Crystal record: Pd4Cd3 (R-3)

This crystal was built from Pd4In3 (R-3) by replacing In by Cd.

How was it computed?
The DFT code relaxed the cell in r2SCAN, with the DFT code's soft PAW datasets, plane waves to 500 eV, Gaussian smearing of 0.1 eV. A copy was also relaxed with the hybrid HSE06 and PBEsol.

Computing times, on virtual CPUs of a shared Intel Xeon server
Method | k-points | One run
r2SCAN | 6×6×6 | 3.5 min on 2 CPUs
PBEsol | 6×6×6 | 4.6 min on 1 CPU
HSE06 | 6×6×6 | 3.2 min on 16 CPUs
PBEsol+DMFT (w2dynamics) | 6×6×6 | not given
One run is the wall time to compute the 14-atom cell from scratch, at fixed geometry with those k-points, plus any analysis of its bands, orbitals and charges, which differs between methods. DMFT's k-points and times are for primitive cells, which can have fewer atoms, and one run covers its bands and all the iterations of its loop.

A machine-learned potential finds that this structure, once disturbed, distorts and gains at least 13 meV per atom. HSE06 tends to make a metal's bands too wide and its moments too large, so a GGA is often nearer to measurement. The density of states is a broadened average over interpolated bands, and can be 20% or more from the value at the Fermi level itself.

Where are the atoms?
The crystal is trigonal (R-3). Its primitive cell in fractional coordinates:
a, b, c = 7.195, 7.195, 7.195 Å; α, β, γ = 113.59°, 113.59°, 113.59°
Pd 0 0 0
Pd 0.5 0.5 0.5
Pd 0.0716 0.6372 0.7821
Pd 0.9284 0.3628 0.2179
Pd 0.6372 0.7821 0.0716
Pd 0.3628 0.2179 0.9284
Pd 0.7821 0.0716 0.6372
Pd 0.2179 0.9284 0.3628
Cd 0.5583 0.138 0.2782
Cd 0.4417 0.862 0.7218
Cd 0.138 0.2782 0.5583
Cd 0.862 0.7218 0.4417
Cd 0.2782 0.5583 0.138
Cd 0.7218 0.4417 0.862

What does the calculation predict?
Property | Method and value
Formation energy (eV/atom) | r2SCAN gives −0.418, HSE06 gives −0.537, PBEsol gives −0.372
Volume per atom (Å³) | r2SCAN gives 16.65, HSE06 gives 16.83, PBEsol gives 16.22
Density of states within 0.4 eV of E_F (states/eV per atom) | r2SCAN gives 0.35, HSE06 gives 0.30, PBEsol gives 0.37
Highest phonon at Γ (cm⁻¹) | PBEsol gives 187

It has no band gap in r2SCAN. It has none in HSE06 either. Dynamical mean-field theory (PBEsol+DMFT in w2dynamics; U = 5.1 eV and J = 0.7 eV on Pd d) describes the paramagnet at 600 K. Such results depend on U and J. The paramagnet is a Fermi liquid. It has a mass enhancement of 1.0 and no large unscreened d moment.

What is known of its stability?
At 0 K, r2SCAN finds almost no stiffness against one strain.